Relaxed structures from a DFT study of B on Al's site in Y3Al5O12 (Ia-3d)

They can include metastable forms and reference structures, such as a clean host or a free molecule. Learned potentials proposed many of the starting structures, and made any amorphous part.

A periodic cell (Al19BO48Y12, charge +2), relaxed in HSE06:
80
Lattice="6.0052 6.0052 -6.0052 6.0052 6.0052 6.0052 6.0052 -6.0052 -6.0052" pbc="T T T"
O 11.645 0.629 -10.213
Al 10.524 0 -9.007
Al 9.016 3.008 -8.997
O 13.24 2.426 -8.601
O 9.381 1.198 -8.385
Al 12.008 3.034 -7.471
O 8.418 3.393 -7.204
O 7.747 -0.369 -6.616
O 6.609 -4.196 -6.381
O 11.421 1.772 -6.381
O 12.534 4.264 -6.254
Al 6.006 -5.977 -5.999
Al 8.999 -1.511 -5.999
Y 9.029 1.511 -6.022
Al 9.032 4.519 -5.985
Y 15.035 4.495 -5.988
Al 6.052 -0.09 -5.828
O 6.529 1.743 -5.755
O 10.206 -0.364 -5.415
O 7.803 5.657 -5.412
O 13.753 6.376 -5.392
O 8.441 -2.674 -4.769
O 14.424 2.614 -4.805
O 9.672 3.383 -4.791
Y 6.003 -3.042 -4.482
Y 12.049 2.852 -4.484
Al 6.002 2.972 -4.537
O 6.398 -0.647 -4.156
O 12.37 0.591 -4.212
O 11.396 5.64 -3.684
O 8.651 1.21 -3.647
O 15.386 4.808 -3.624
O 9.377 7.095 -3.527
O 4.795 2.389 -3.385
O 7.234 3.58 -3.408
O 13.221 8.377 -3.327
Y 4.492 0.001 -3.001
Al 7.547 0.001 -3
Y 10.502 0.001 -3.001
Al 3.011 2.998 -3.012
Al 9.024 3.001 -3.036
Y 7.454 6.006 -3.001
B 10.093 6.003 -3.006
Y 13.604 6.006 -3.003
Al 9.025 9.011 -2.967
O 13.222 3.636 -2.676
O 4.795 -2.388 -2.617
O 10.804 2.409 -2.632
O 9.377 4.915 -2.481
O 8.651 -1.209 -2.356
O 2.64 1.209 -2.395
O 11.399 6.356 -2.345
O 6.397 0.649 -1.845
O 5.639 5.378 -1.795
Y 6.003 3.044 -1.522
Al 12.018 3.038 -1.505
Y 12.05 9.163 -1.518
O 8.44 2.676 -1.233
O 3.591 3.378 -1.227
O 9.673 8.627 -1.214
O 4.258 -0.346 -0.561
O 10.206 0.366 -0.588
O 7.804 6.355 -0.592
O 11.424 4.231 -0.343
Al 6.051 0.092 -0.171
Y 2.994 1.503 -0.027
Al 8.999 1.513 -0.004
Y 8.999 4.505 0.03
Al 6.006 5.979 -0.004
Al 9.033 7.493 -0.019
O 5.419 1.777 0.345
O 6.609 4.198 0.378
O 11.42 10.24 0.378
O 10.264 6.353 0.563
O 9.597 2.629 1.228
Al 6.012 2.97 1.507
O 8.645 4.797 2.397
O 4.799 3.599 2.635
Al 7.511 6.006 3.003
O 6.365 5.417 4.214

A periodic cell (Al19BO48Y12), relaxed in HSE06:
80
Lattice="6.0052 6.0052 -6.0052 6.0052 6.0052 6.0052 6.0052 -6.0052 -6.0052" pbc="T T T"
O 11.668 0.614 -10.206
Al 10.51 0 -9.008
Al 9.005 2.99 -8.997
O 13.273 2.385 -8.623
O 9.35 1.197 -8.395
Al 12.039 3.003 -7.495
O 8.4 3.374 -7.211
O 7.748 -0.385 -6.623
O 6.613 -4.208 -6.378
O 11.428 1.777 -6.38
O 12.574 4.232 -6.314
Al 6.009 -5.994 -5.993
Al 8.981 -1.515 -6.005
Y 8.997 1.487 -6.029
Al 9.02 4.503 -5.998
Y 15 4.518 -5.982
Al 11.96 6.031 -5.974
O 6.569 1.773 -5.699
O 10.199 -0.372 -5.423
O 7.819 5.659 -5.399
O 13.753 6.391 -5.389
O 8.447 -2.695 -4.777
O 14.406 2.63 -4.8
O 9.632 3.335 -4.823
Y 6.018 -3.027 -4.49
Al 6.033 3.002 -4.519
Y 11.989 2.983 -4.497
O 6.375 -0.609 -4.22
O 12.369 0.593 -4.22
O 11.455 5.515 -4.107
O 8.639 1.216 -3.613
O 15.356 4.808 -3.617
O 9.564 7.106 -3.494
O 4.815 2.419 -3.376
O 7.266 3.619 -3.389
O 13.2 8.4 -3.35
Y 4.517 0 -3.003
Al 7.507 0 -3.003
Y 10.497 0.001 -3.004
Al 9.059 3.036 -3.029
Al 15.01 3.015 -3.015
Y 7.604 6.005 -3.004
B 10.51 6.006 -3.003
Y 13.414 6.005 -3.004
Al 9.06 8.977 -2.976
O 13.2 3.611 -2.658
O 4.815 -2.419 -2.632
O 10.803 2.378 -2.638
O 9.562 4.902 -2.513
O 8.64 -1.216 -2.394
O 2.644 1.216 -2.41
O 11.455 6.494 -1.902
O 6.375 0.609 -1.787
O 5.664 5.391 -1.807
Y 6.017 3.026 -1.516
Al 12 3.011 -1.502
Y 11.989 9.029 -1.511
O 8.446 2.695 -1.23
O 3.586 3.376 -1.226
O 9.632 8.674 -1.183
O 4.211 -0.366 -0.625
O 10.199 0.372 -0.584
O 7.819 6.351 -0.609
O 11.388 4.185 -0.333
Y 3.025 1.492 -0.021
Al 8.981 1.515 -0.002
Y 9.032 4.514 0.019
Al 6.009 5.994 -0.014
Al 11.96 5.979 -0.032
Al 9.02 7.506 -0.009
O 5.382 1.82 0.332
O 6.614 4.208 0.371
O 11.427 10.233 0.372
O 10.217 6.371 0.624
O 9.591 2.63 1.224
Al 5.994 2.995 1.5
O 8.649 4.789 2.409
O 4.798 3.627 2.636
Al 7.506 6.005 3.002
O 6.363 5.412 4.218

A periodic cell (Al19BO48Y12, charge +1, net moment 1 μB), relaxed in HSE06:
80
Lattice="6.0052 6.0052 -6.0052 6.0052 6.0052 6.0052 6.0052 -6.0052 -6.0052" pbc="T T T"
O 11.655 0.615 -10.204
Al 10.495 0 -9.009
Al 9.003 2.993 -8.992
O 13.271 2.377 -8.633
O 9.357 1.203 -8.388
Al 12.028 3.003 -7.496
O 8.401 3.378 -7.21
O 7.761 -0.398 -6.603
O 6.599 -4.207 -6.389
O 11.423 1.775 -6.38
O 12.58 4.232 -6.328
Al 8.992 -1.526 -5.989
Y 9 1.482 -6.042
Al 9.009 4.505 -5.986
Y 15.005 4.522 -5.971
O 6.575 1.773 -5.684
O 10.206 -0.379 -5.406
O 7.803 5.665 -5.386
O 13.766 6.403 -5.41
O 8.46 -2.727 -4.762
O 14.406 2.627 -4.803
O 9.609 3.337 -4.805
Y 5.998 -3.02 -4.505
Al 6.023 3.002 -4.517
Y 11.998 2.99 -4.501
O 6.368 -0.627 -4.218
O 12.367 0.603 -4.213
O 11.548 5.494 -4.103
O 8.625 1.192 -3.625
O 15.363 4.802 -3.625
O 9.637 6.966 -3.477
O 4.811 2.42 -3.372
O 7.266 3.627 -3.381
O 13.206 8.41 -3.355
Al 9.005 2.928 -3.07
Y 4.515 0 -3.004
Al 7.485 -0.001 -3.004
Y 10.504 -0.001 -3.004
Al 15.007 3.013 -3.022
Y 7.505 6.005 -3.004
B 10.691 6.009 -3.004
Y 13.474 6.005 -3.004
Al 9.006 -2.931 -2.938
O 13.205 3.601 -2.654
O 4.811 -2.42 -2.636
O 10.77 2.418 -2.646
O 9.639 5.043 -2.527
O 8.625 -1.193 -2.383
O 2.643 1.212 -2.407
O 11.549 6.521 -1.906
O 6.368 0.626 -1.79
O 5.65 5.39 -1.81
Y 5.998 3.019 -1.503
Al 11.988 3.019 -1.509
Y 11.998 9.02 -1.508
O 8.46 2.727 -1.246
O 3.586 3.379 -1.23
O 9.61 8.673 -1.202
O 4.211 -0.371 -0.613
O 10.206 0.379 -0.602
O 7.803 6.345 -0.622
O 11.366 4.2 -0.353
Y 2.994 1.483 -0.089
Al 5.968 0.029 0.02
Al 12.006 0.009 -0.001
Al 8.992 1.526 -0.019
Al 6.001 5.996 -0.002
Al 11.974 5.977 -0.022
Al 9.009 7.505 -0.022
Y 8.999 4.522 0.085
O 5.36 1.806 0.349
O 6.599 4.207 0.381
O 11.423 10.235 0.372
O 10.216 6.376 0.61
O 9.592 2.626 1.227
Al 5.984 2.986 1.506
O 8.648 4.793 2.404
O 4.766 3.588 2.644
Al 7.503 6.005 3.001
O 6.362 5.402 4.21

A periodic cell (Al19BO48Y12, charge +4), relaxed in HSE06:
80
Lattice="6.0052 6.0052 -6.0052 6.0052 6.0052 6.0052 6.0052 -6.0052 -6.0052" pbc="T T T"
O 11.679 0.625 -10.189
Al 9.051 -2.946 -9.047
Al 10.511 0.005 -9.016
Al 9.03 2.984 -8.961
O 13.309 2.394 -8.625
O 9.347 1.175 -8.363
Al 12.012 2.994 -7.493
O 8.45 3.345 -7.108
O 7.773 -0.392 -6.613
O 6.606 -4.198 -6.429
O 11.361 1.786 -6.352
O 12.552 4.239 -6.32
Al 8.987 4.675 -6.156
Y 8.962 1.415 -6.062
Al 6.004 -5.966 -5.991
Al 9.005 -1.522 -5.976
Al 5.977 -0.072 -5.95
Y 15.034 4.526 -5.97
O 6.565 1.764 -5.704
O 10.2 -0.375 -5.382
O 7.826 5.747 -5.396
O 13.689 6.338 -5.36
O 8.476 -2.741 -4.763
O 14.452 2.64 -4.822
O 9.925 4.024 -4.68
Y 5.993 -3.047 -4.5
Y 12.216 2.779 -4.515
Al 6.064 3.012 -4.519
O 10.847 5.066 -4.375
O 6.417 -0.605 -4.225
O 12.387 0.571 -4.209
O 10.218 6.21 -3.813
O 8.697 1.337 -3.692
O 15.361 4.837 -3.646
O 4.833 2.46 -3.379
O 7.349 3.639 -3.395
O 13.175 8.365 -3.287
Y 4.519 0.044 -3.088
Al 7.535 0.113 -3.092
Y 10.538 0.051 -2.977
Y 7.469 5.982 -2.965
Y 13.542 6.032 -2.968
Al 8.948 -2.743 -2.939
Al 9.004 2.961 -2.809
O 10.79 2.453 -2.682
O 13.177 3.705 -2.695
O 4.815 -2.439 -2.638
O 2.613 1.276 -2.475
O 8.636 -1.068 -2.385
B 10.414 5.777 -2.419
O 9.461 4.878 -2.093
O 6.411 0.709 -1.898
O 5.661 5.385 -1.818
O 11.469 6.322 -1.811
Y 5.991 3.043 -1.491
Al 11.996 3.059 -1.508
Y 11.985 9.095 -1.491
O 3.593 3.425 -1.251
O 9.603 8.631 -1.274
O 8.387 2.636 -1.141
O 4.212 -0.267 -0.793
O 10.199 0.386 -0.562
O 7.758 6.372 -0.593
Al 6.035 0.067 -0.265
O 11.392 4.17 -0.287
Y 2.947 1.552 -0.22
Al 5.98 5.968 0.002
Al 9.014 7.492 -0.04
Al 8.96 1.477 0.071
Y 8.93 4.481 0.18
O 5.401 1.749 0.332
O 6.574 4.194 0.409
O 11.439 10.251 0.388
O 10.198 6.355 0.613
O 9.558 2.586 1.288
Al 5.97 2.945 1.521
O 8.65 4.772 2.482
O 4.74 3.565 2.643
Al 7.515 5.996 3.021
O 6.375 5.398 4.23

A periodic cell (Al19BO48Y12, charge -2), relaxed in HSE06:
80
Lattice="6.0052 6.0052 -6.0052 6.0052 6.0052 6.0052 6.0052 -6.0052 -6.0052" pbc="T T T"
O 11.689 0.619 -10.225
Al 10.548 0.007 -9.015
O 13.196 2.475 -8.579
O 9.374 1.185 -8.38
Al 11.979 3.034 -7.463
O 8.399 3.364 -7.21
O 7.762 -0.373 -6.627
O 6.565 -4.127 -6.43
O 11.408 1.802 -6.344
O 12.574 4.241 -6.316
Al 9.011 -1.48 -6.047
Y 9.006 1.504 -6.025
Al 9.01 4.511 -6.005
Y 15.003 4.502 -5.998
Al 11.968 6.025 -5.936
O 6.578 1.781 -5.69
O 7.778 5.637 -5.462
O 10.218 -0.345 -5.435
O 13.771 6.36 -5.375
O 8.331 -2.505 -4.822
O 14.459 2.634 -4.838
O 9.614 3.354 -4.812
Y 6.023 -3.055 -4.502
Al 6.052 3.022 -4.526
Y 12 3.065 -4.422
O 6.366 -0.554 -4.188
O 12.4 0.588 -4.236
O 11.567 5.416 -4.117
O 9.144 7.376 -3.792
O 8.623 1.216 -3.629
O 15.43 4.79 -3.623
O 4.859 2.411 -3.377
O 7.281 3.618 -3.385
O 13.178 8.381 -3.328
Al 8.964 -2.985 -3.054
Y 4.519 -0.04 -2.968
Al 7.506 0.015 -2.987
Y 10.515 0.014 -3.018
Al 3.082 2.959 -3.032
Al 9.065 2.995 -3.006
Y 7.7 6.041 -3.033
Al 14.984 8.973 -2.985
Y 13.444 5.872 -2.948
O 13.398 3.455 -2.662
O 4.764 -2.402 -2.616
O 10.776 2.263 -2.623
B 11.05 5.168 -2.644
O 9.581 4.797 -2.454
O 8.646 -1.187 -2.383
O 2.707 1.166 -2.434
O 6.38 0.608 -1.763
O 5.681 5.412 -1.798
O 11.484 6.413 -1.81
Al 11.932 3.277 -1.606
Y 6.03 3.026 -1.502
Y 11.929 8.963 -1.531
O 8.421 2.655 -1.203
O 3.669 3.376 -1.208
O 9.615 8.656 -1.245
O 4.218 -0.363 -0.589
O 10.197 0.354 -0.572
O 7.832 6.348 -0.627
O 11.313 4.204 -0.162
Al 12.015 0.052 -0.033
Y 2.977 1.535 0.046
Al 8.98 1.488 0.016
Al 6.023 6.019 -0.019
Al 11.956 5.983 0.015
Al 9.029 7.504 -0.042
Y 9.033 4.502 0.052
O 5.412 1.806 0.348
O 11.423 10.218 0.342
O 6.609 4.208 0.38
O 10.201 6.395 0.654
O 9.555 2.594 1.251
Al 5.991 2.985 1.509
O 8.627 4.764 2.405
O 4.77 3.624 2.607
Al 7.516 6.012 2.998
O 6.358 5.411 4.194

A periodic cell (Al19BO48Y12, charge +3, net moment 1 μB), relaxed in HSE06:
80
Lattice="6.0052 6.0052 -6.0052 6.0052 6.0052 6.0052 6.0052 -6.0052 -6.0052" pbc="T T T"
Al 12.013 0.026 -11.983
O 11.682 0.622 -10.184
Al 10.51 0.01 -9.008
Al 9.017 2.996 -8.969
O 13.318 2.396 -8.628
O 9.359 1.192 -8.364
Al 12.032 3.005 -7.498
O 8.418 3.389 -7.181
O 7.771 -0.375 -6.597
O 6.627 -4.212 -6.41
O 11.434 1.747 -6.409
O 12.528 4.249 -6.29
Al 9.005 -1.506 -5.983
Al 5.991 -0.062 -5.953
Y 9.007 1.507 -6.002
Al 9.053 4.532 -5.987
Y 15.014 4.515 -5.95
O 6.562 1.775 -5.696
O 10.214 -0.369 -5.394
O 13.699 6.361 -5.383
O 7.876 5.708 -5.326
O 8.493 -2.735 -4.759
O 14.414 2.626 -4.821
O 9.703 3.43 -4.759
Y 5.999 -3.05 -4.502
Y 12.063 2.803 -4.521
Al 6.037 3.004 -4.512
O 6.393 -0.636 -4.22
O 12.378 0.572 -4.216
O 10.991 5.718 -4.052
O 10.101 6.668 -3.79
O 8.661 1.24 -3.663
O 15.357 4.836 -3.636
O 4.803 2.44 -3.383
O 7.283 3.634 -3.377
O 13.168 8.358 -3.315
Y 4.498 0.01 -3.07
Al 7.51 0.062 -3.07
Al 15.025 3.042 -3.052
Y 10.519 0.041 -2.967
Al 9.038 2.961 -3.012
Y 7.466 5.958 -2.954
Al 8.961 -2.755 -2.931
Y 13.564 6.045 -2.933
O 13.136 3.712 -2.718
O 4.823 -2.427 -2.641
O 10.808 2.373 -2.643
O 2.616 1.247 -2.456
B 10.522 5.745 -2.508
O 8.615 -1.103 -2.346
O 9.511 4.885 -2.266
O 6.377 0.677 -1.893
O 5.654 5.369 -1.818
O 11.5 6.343 -1.798
Y 6.005 3.037 -1.515
Al 12.001 3.027 -1.509
Y 12.022 9.105 -1.487
O 3.555 3.417 -1.261
O 9.608 8.633 -1.259
O 8.426 2.656 -1.223
O 4.229 -0.329 -0.667
O 10.2 0.37 -0.554
O 7.795 6.341 -0.622
O 11.391 4.16 -0.305
Al 6.03 0.078 -0.238
Y 2.957 1.517 -0.206
Al 8.962 1.498 0.016
Al 5.995 5.962 -0.005
Al 9.015 7.488 -0.03
Y 8.977 4.475 0.102
O 5.403 1.786 0.31
O 6.6 4.195 0.386
O 11.442 10.255 0.395
O 10.208 6.35 0.617
O 9.559 2.591 1.262
Al 5.979 2.973 1.503
O 8.64 4.772 2.43
O 4.754 3.576 2.647
Al 7.508 5.987 3.008
O 6.377 5.41 4.238

A periodic cell (Al19BO48Y12, charge +2, net moment 2 μB), relaxed in HSE06:
80
Lattice="6.0052 6.0052 -6.0052 6.0052 6.0052 6.0052 6.0052 -6.0052 -6.0052" pbc="T T T"
O 11.65 0.625 -10.207
Al 10.509 0 -9.009
Al 9.011 3.003 -8.993
O 13.26 2.397 -8.623
O 9.37 1.199 -8.384
Al 12.021 3.018 -7.485
O 8.412 3.386 -7.207
O 7.759 -0.386 -6.613
O 6.602 -4.204 -6.39
O 11.423 1.774 -6.382
O 12.562 4.247 -6.292
Al 8.998 -1.524 -5.991
Y 9.019 1.495 -6.037
Al 9.016 4.512 -5.98
Y 15.024 4.51 -5.974
Al 6.016 -0.065 -5.927
O 6.556 1.759 -5.721
O 10.207 -0.374 -5.408
O 7.801 5.667 -5.395
O 13.763 6.391 -5.4
O 8.457 -2.717 -4.763
O 14.417 2.619 -4.805
O 9.631 3.357 -4.793
Y 5.995 -3.034 -4.498
Y 12.031 2.921 -4.495
Al 6.015 2.988 -4.527
O 6.382 -0.635 -4.196
O 12.367 0.604 -4.208
O 11.476 5.499 -3.965
O 8.633 1.193 -3.64
O 15.375 4.806 -3.629
O 9.547 6.97 -3.504
O 4.807 2.404 -3.378
O 7.255 3.61 -3.39
O 13.217 8.397 -3.341
Al 8.997 2.924 -3.068
Y 4.51 0.001 -3.004
Al 7.507 0.001 -3.005
Y 10.505 0.001 -3.004
Y 7.458 6.005 -3.003
B 10.51 6.002 -3.001
Y 13.562 6.006 -3.003
Al 8.996 -2.921 -2.939
O 13.218 3.613 -2.666
O 4.807 -2.404 -2.629
O 10.778 2.427 -2.642
O 9.545 5.036 -2.501
O 8.633 -1.191 -2.368
O 2.647 1.205 -2.4
O 11.476 6.505 -2.038
O 6.382 0.636 -1.813
O 5.645 5.38 -1.806
Y 5.995 3.034 -1.509
Al 12.004 3.029 -1.51
Y 12.03 9.089 -1.513
O 8.457 2.717 -1.244
O 3.591 3.378 -1.23
O 9.63 8.654 -1.215
O 4.236 -0.36 -0.577
O 10.207 0.374 -0.599
O 7.801 6.343 -0.612
O 11.389 4.215 -0.354
Al 6.017 0.065 -0.084
Y 2.984 1.49 -0.082
Al 12.008 0.016 -0.001
Al 8.998 1.524 -0.016
Al 6.002 5.99 -0.001
Al 9.016 7.499 -0.028
Y 8.989 4.514 0.08
O 5.385 1.789 0.352
O 6.601 4.204 0.383
O 11.423 10.237 0.374
O 10.24 6.365 0.575
O 9.595 2.627 1.228
Al 5.998 2.975 1.508
O 8.652 4.8 2.398
O 4.772 3.578 2.641
Al 7.507 6.005 3.002
Al 9.012 9.007 2.986
O 6.361 5.401 4.206

A periodic cell (Al19BO48Y12, charge +2), relaxed in DD-RSH-CAM:
80
Lattice="6.0052 6.0052 -6.0052 6.0052 6.0052 6.0052 6.0052 -6.0052 -6.0052" pbc="T T T"
O 11.643 0.616 -10.21
Al 10.515 0.001 -9.007
Al 9.014 3.009 -8.999
O 13.237 2.439 -8.606
O 9.376 1.198 -8.393
Al 12.009 3.035 -7.475
O 8.432 3.392 -7.203
O 7.753 -0.361 -6.598
O 6.593 -4.193 -6.377
O 11.439 1.775 -6.382
O 12.53 4.259 -6.261
Al 6.005 -5.976 -5.998
Al 8.998 -1.511 -5.996
Y 9.035 1.511 -6.015
Al 9.035 4.523 -5.987
Y 15.041 4.496 -5.993
Al 6.06 -0.088 -5.813
O 6.524 1.748 -5.748
O 10.206 -0.365 -5.429
O 7.806 5.661 -5.428
O 13.759 6.368 -5.41
O 8.454 -2.678 -4.771
O 14.438 2.615 -4.806
O 9.649 3.381 -4.796
Y 5.998 -3.043 -4.479
Y 12.054 2.849 -4.488
Al 6.004 2.971 -4.533
O 12.37 0.583 -4.211
O 6.394 -0.63 -4.147
O 11.394 5.654 -3.671
O 8.659 1.207 -3.624
O 15.382 4.808 -3.615
O 9.374 7.084 -3.513
O 4.794 2.406 -3.383
O 7.231 3.568 -3.401
O 13.218 8.389 -3.329
Y 4.484 0.001 -3
Al 7.55 0.001 -3
Y 10.508 0.002 -3.002
Al 9.024 2.999 -3.04
Y 7.45 6.007 -3.002
B 10.096 6.003 -3.006
Y 13.6 6.006 -3.004
Al 9.025 9.013 -2.964
O 13.218 3.622 -2.675
O 4.794 -2.405 -2.619
O 10.808 2.427 -2.638
O 9.373 4.925 -2.495
O 8.659 -1.206 -2.378
O 2.638 1.207 -2.407
O 11.397 6.342 -2.356
O 6.394 0.632 -1.853
O 5.637 5.391 -1.799
Y 5.998 3.044 -1.523
Al 12.014 3.044 -1.502
Y 12.056 9.165 -1.516
O 8.453 2.68 -1.232
O 3.572 3.377 -1.224
O 9.65 8.63 -1.209
O 4.259 -0.34 -0.553
O 10.206 0.367 -0.575
O 7.807 6.35 -0.576
O 11.442 4.233 -0.333
Al 6.058 0.089 -0.186
Y 2.993 1.504 -0.03
Al 8.999 1.513 -0.008
Y 8.998 4.503 0.033
Al 6.006 5.978 -0.005
Al 9.036 7.489 -0.016
O 5.437 1.774 0.336
O 6.593 4.195 0.374
O 11.438 10.237 0.379
O 10.265 6.347 0.555
O 9.578 2.63 1.225
Al 6.009 2.964 1.504
O 8.643 4.8 2.408
O 4.803 3.581 2.64
Al 7.509 6.006 3.003
Al 9.014 9.003 2.995
O 6.365 5.425 4.213

A periodic cell (Al19BO48Y12), relaxed in DD-RSH-CAM:
80
Lattice="6.0052 6.0052 -6.0052 6.0052 6.0052 6.0052 6.0052 -6.0052 -6.0052" pbc="T T T"
O 11.672 0.602 -10.204
Al 10.51 0 -9.009
Al 9.002 2.99 -8.998
O 13.269 2.4 -8.628
O 9.35 1.197 -8.407
Al 12.036 3 -7.494
O 8.417 3.371 -7.209
O 7.749 -0.381 -6.609
O 6.599 -4.206 -6.374
O 11.445 1.778 -6.376
O 12.562 4.226 -6.312
Al 6.012 -5.994 -5.993
Al 8.982 -1.514 -6.009
Y 8.996 1.489 -6.031
Al 9.023 4.504 -5.998
Y 15.007 4.517 -5.982
O 6.555 1.779 -5.699
O 10.196 -0.368 -5.44
O 7.825 5.662 -5.409
O 13.754 6.386 -5.403
O 8.457 -2.695 -4.783
O 14.421 2.635 -4.804
O 9.619 3.334 -4.824
Y 6.013 -3.027 -4.495
Al 6.032 3.005 -4.516
Y 11.986 2.973 -4.492
O 6.369 -0.597 -4.212
O 12.369 0.579 -4.218
O 11.457 5.529 -4.105
O 8.646 1.207 -3.601
O 15.354 4.809 -3.605
O 9.562 7.104 -3.481
O 4.817 2.436 -3.372
O 7.266 3.606 -3.385
O 13.194 8.411 -3.347
Y 4.512 0 -3.003
Al 7.506 0 -3.004
Y 10.504 0 -3.002
Al 9.061 3.029 -3.031
Al 15.007 3.016 -3.015
Y 7.612 6.005 -3.002
B 10.509 6.006 -3.004
Y 13.408 6.005 -3.003
Al 9.059 8.982 -2.977
O 13.194 3.599 -2.659
O 4.818 -2.437 -2.634
O 10.803 2.39 -2.64
O 9.561 4.903 -2.527
O 8.644 -1.208 -2.407
O 2.646 1.214 -2.426
O 11.455 6.48 -1.904
O 6.37 0.596 -1.795
O 5.665 5.405 -1.808
Y 6.016 3.027 -1.516
Al 11.996 3.01 -1.501
Y 11.987 9.039 -1.512
O 8.457 2.693 -1.226
O 3.569 3.374 -1.227
O 9.618 8.677 -1.185
O 4.212 -0.363 -0.612
O 10.197 0.369 -0.567
O 7.826 6.349 -0.596
O 11.399 4.186 -0.333
Al 5.954 0.027 0.027
Y 3.029 1.493 -0.031
Al 8.983 1.514 0.002
Y 9.032 4.509 0.028
Al 6.012 5.993 -0.014
Al 11.96 5.978 -0.027
Al 9.023 7.508 -0.009
O 5.395 1.82 0.33
O 6.597 4.205 0.367
O 11.446 10.233 0.371
O 10.216 6.367 0.609
O 9.574 2.631 1.225
Al 5.991 2.995 1.501
O 8.652 4.792 2.423
O 4.797 3.614 2.639
Al 7.507 6.005 3.002
O 6.364 5.427 4.216

A periodic cell (Al19BO48Y12, charge -2), relaxed in DD-RSH-CAM:
80
Lattice="6.0052 6.0052 -6.0052 6.0052 6.0052 6.0052 6.0052 -6.0052 -6.0052" pbc="T T T"
O 11.696 0.603 -10.217
Al 10.548 0.008 -9.013
O 13.191 2.505 -8.577
O 9.374 1.186 -8.393
Al 11.977 3.039 -7.462
O 8.421 3.366 -7.208
O 7.766 -0.37 -6.621
O 6.556 -4.132 -6.421
O 11.423 1.807 -6.343
O 12.562 4.241 -6.315
Al 9.013 -1.474 -6.047
Y 9.006 1.507 -6.024
Al 9.013 4.512 -6.003
Y 15.003 4.503 -5.998
Al 11.971 6.023 -5.933
O 6.562 1.785 -5.696
O 10.217 -0.339 -5.452
O 7.78 5.633 -5.472
O 13.777 6.359 -5.397
O 8.341 -2.493 -4.827
O 14.48 2.638 -4.842
O 9.6 3.351 -4.815
Y 6.033 -3.06 -4.501
Al 6.048 3.016 -4.524
Y 11.997 3.071 -4.42
O 6.361 -0.536 -4.188
O 12.399 0.569 -4.236
O 11.582 5.408 -4.111
O 9.111 7.392 -3.787
O 8.621 1.212 -3.618
O 15.428 4.795 -3.606
O 4.858 2.426 -3.37
O 7.272 3.602 -3.38
O 13.178 8.407 -3.325
Al 8.956 -2.975 -3.056
Y 4.518 -0.043 -2.966
Al 7.502 0.016 -2.989
Y 10.513 0.02 -3.021
Al 3.079 2.958 -3.032
Al 9.059 2.988 -3.01
Y 7.704 6.036 -3.031
Al 14.986 8.978 -2.985
Y 13.448 5.873 -2.948
O 13.398 3.444 -2.663
O 4.767 -2.41 -2.618
O 10.772 2.267 -2.633
B 11.045 5.147 -2.639
O 2.711 1.162 -2.451
O 9.575 4.79 -2.469
O 8.647 -1.18 -2.395
O 6.375 0.596 -1.767
O 5.686 5.428 -1.801
O 11.493 6.378 -1.81
Al 11.932 3.267 -1.608
Y 6.028 3.023 -1.5
Y 11.927 8.968 -1.532
O 8.437 2.657 -1.199
O 3.657 3.373 -1.2
O 9.608 8.656 -1.243
O 4.217 -0.358 -0.572
O 10.197 0.352 -0.555
O 7.834 6.348 -0.618
O 11.33 4.199 -0.159
Al 12.016 0.051 -0.031
Al 8.985 1.49 0.017
Al 6.023 6.02 -0.02
Al 11.952 5.98 0.015
Al 9.03 7.505 -0.043
Y 2.97 1.534 0.051
Y 9.033 4.502 0.057
O 11.438 10.213 0.342
O 5.427 1.804 0.352
O 6.593 4.204 0.373
O 10.197 6.39 0.636
O 9.541 2.599 1.25
Al 5.992 2.986 1.508
O 8.629 4.769 2.414
O 4.772 3.611 2.605
Al 7.517 6.012 2.996
O 6.356 5.427 4.191

A periodic cell (Al19BO48Y12, charge +1, net moment 1 μB), relaxed in DD-RSH-CAM:
80
Lattice="6.0052 6.0052 -6.0052 6.0052 6.0052 6.0052 6.0052 -6.0052 -6.0052" pbc="T T T"
O 11.664 0.604 -10.201
Al 10.504 0 -9.009
Al 9.003 2.991 -8.993
O 13.268 2.397 -8.636
O 9.359 1.199 -8.403
Al 12.026 3.004 -7.495
O 8.417 3.374 -7.209
O 7.764 -0.394 -6.589
O 6.584 -4.207 -6.386
O 11.438 1.78 -6.376
O 12.566 4.23 -6.325
Al 8.994 -1.525 -5.991
Y 9.003 1.48 -6.05
Al 9.009 4.503 -5.984
Y 15.008 4.524 -5.965
O 6.561 1.775 -5.687
O 10.205 -0.376 -5.423
O 7.807 5.668 -5.403
O 13.771 6.399 -5.426
O 8.473 -2.723 -4.765
O 14.421 2.631 -4.804
O 9.588 3.328 -4.804
Y 5.996 -3.021 -4.504
Al 6.021 3.001 -4.518
Y 11.994 2.988 -4.499
O 6.361 -0.609 -4.216
O 12.367 0.59 -4.21
O 11.552 5.512 -4.091
O 8.626 1.18 -3.613
O 15.365 4.806 -3.61
O 9.627 6.948 -3.47
O 4.814 2.433 -3.369
O 7.265 3.606 -3.377
O 13.201 8.426 -3.351
Al 8.996 2.898 -3.074
Y 4.508 0.001 -3.003
Al 7.481 -0.003 -3.004
Y 10.512 -0.004 -3.005
Al 15.008 3.013 -3.02
Y 7.519 6.008 -3.005
B 10.687 6.013 -3.006
Y 13.478 6.005 -3.005
Al 8.999 -2.908 -2.935
O 13.2 3.585 -2.658
O 4.814 -2.433 -2.638
O 10.768 2.427 -2.649
O 9.639 5.06 -2.531
O 8.626 -1.185 -2.396
O 2.644 1.209 -2.416
O 11.552 6.509 -1.919
O 6.362 0.607 -1.793
O 5.659 5.402 -1.812
Y 5.996 3.023 -1.505
Al 11.987 3.014 -1.511
Y 11.996 9.022 -1.508
O 8.473 2.723 -1.244
O 3.572 3.376 -1.226
O 9.591 8.681 -1.202
O 4.208 -0.368 -0.592
O 10.205 0.376 -0.587
O 7.807 6.342 -0.605
O 11.383 4.196 -0.353
Y 2.993 1.484 -0.094
Al 5.969 0.032 0.022
Al 12.007 0.006 -0.001
Al 8.995 1.524 -0.018
Al 6.002 5.999 -0.003
Al 11.973 5.975 -0.025
Al 9.009 7.507 -0.024
Y 8.995 4.521 0.096
O 5.379 1.811 0.348
O 6.585 4.208 0.378
O 11.439 10.23 0.369
O 10.213 6.373 0.59
O 9.578 2.629 1.223
Al 5.982 2.991 1.508
O 8.649 4.796 2.414
O 4.764 3.579 2.646
Al 7.504 6.006 3.002
O 6.362 5.415 4.208
